Crystal record: Li4CaZnSn2 (R-3m)

Li4CaZnSn2 was derived from Li4CaCdGe2 (R-3m; itself made from Li2CaGe by substitution) by replacing Ge by Sn, then replacing Cd by Zn.

Structure relaxed by PBE in the program VASP. Relaxed separately: the machine-learned potential MACE-MPA-0.

Computing times, on virtual CPUs of a shared server
Method | k-points | One run
PBE (VASP) | 10×10×10 | 4.7 min on 2 CPUs
MACE-MPA-0 | n/a | under 1 s on 1 CPU
One run is the wall time to compute the 8-atom cell from scratch, at fixed geometry with those k-points, plus any analysis of its bands, orbitals and charges, which differs between methods.

A machine-learned potential finds that this structure, once disturbed, distorts and gains at least 36 meV per atom. The density of states is a broadened average over interpolated bands, and can be 20% or more from the value at the Fermi level itself.

Formation energy (eV/atom): PBE gives −0.363, MACE-MPA-0 gives −0.371
Volume per atom (Å³): PBE gives 19.86, MACE-MPA-0 gives 19.95
Bulk modulus (GPa): MACE-MPA-0 gives 27
Density of states at E_F (states/eV per atom): PBE gives 0.31

It has no band gap in PBE.

At 0 K, MACE-MPA-0 finds a vibration that is very soft or unstable.

The crystal is trigonal (R-3m). Its primitive cell in JSON:
{"lattice_angstrom": [[2.3812, -4.1244, 0.0], [2.3812, 4.1244, 0.0], [-2.3812, 1.3748, 8.0889]], "species": ["Li", "Li", "Li", "Li", "Ca", "Sn", "Sn", "Zn"], "fractional": [[0.7857, 0.3929, 0.1786], [0.2143, 0.6071, 0.8214], [0.7345, 0.8673, 0.6018], [0.2655, 0.1327, 0.3982], [0.0, 0.0, 0.0], [0.5068, 0.2534, 0.7602], [0.4932, 0.7466, 0.2398], [0.0, 0.5, 0.5]]}